Computed properties of Sc6Ru5Sn (Immm)

The starting structure is a calculated one from the Alexandria database (agm006132322).

Method
Structure relaxed by r2SCAN in our DFT code. Also run on that structure: the hybrid HSE06 (our DFT code). Relaxed separately: PBEsol (our DFT code) and the machine-learned potential PET-OMat-S.

Computing times, on virtual CPUs of a shared AMD EPYC server
Method | k-points | One run
r2SCAN (our DFT code) | 8×8×8 | 76 s on 2 CPUs
r2SCAN (VASP) | 8×8×8 | not given
PBEsol (our DFT code) | 8×8×8 | 95 s on 1 CPU
r2SCAN+D3(BJ) (our DFT code) | 8×8×8 | 51 s on 2 CPUs
HSE06 (our DFT code) | 8×8×8 | 66 s on 16 CPUs
HSEsol (our DFT code) | 8×8×8 | 51 s on 16 CPUs
PET-OMat-S | n/a | under 1 s on 1 CPU
One run is the wall time to compute the 12-atom cell from scratch, at fixed geometry with those k-points, plus any analysis of its bands, orbitals and charges, which differs between methods.

HSE06 tends to make a metal's bands too wide and its moments too large, so a GGA is often nearer to measurement. The density of states is a broadened average over interpolated bands, and can be 20% or more from the value at the Fermi level itself.

Properties
Property | Method and value
Formation energy (eV/atom) | r2SCAN gives −0.653, PBEsol gives −0.578, PET-OMat-S gives −0.568
Volume per atom (Å³) | r2SCAN gives 17.15, PBEsol gives 16.69, PET-OMat-S gives 17.42
Bulk modulus (GPa) | PBEsol gives 144, PET-OMat-S gives 126
Density of states within 0.4 eV of E_F (states/eV per atom) | r2SCAN gives 0.40, HSE06 gives 0.30, PBEsol gives 0.43
Shear modulus (GPa) | PBEsol gives 62, PET-OMat-S gives 51
Debye temperature from elasticity (K) | PBEsol gives 378, PET-OMat-S gives 346

It has no band gap in r2SCAN, and the states at the Fermi level are mainly Sc d and Ru d. It has none in HSE06 or HSEsol either.

Stability
At 0 K, PBEsol finds no imaginary vibration at the zone centre.

Structure
data_Sc6Ru5Sn
_symmetry_space_group_name_H-M 'Immm'
_symmetry_Int_Tables_number 71
_cell_length_a 4.562
_cell_length_b 6.615
_cell_length_c 13.64
_cell_angle_alpha 90
_cell_angle_beta 90
_cell_angle_gamma 90
loop_
_atom_site_label
_atom_site_fract_x
_atom_site_fract_y
_atom_site_fract_z
Sc1 0 0.2254 0
Sc2 0 0.2624 0.3256
Ru1 0.5 0 0
Ru2 0 0 0.1681
Ru3 0 0.5 0.1609
Sn1 0 0 0.5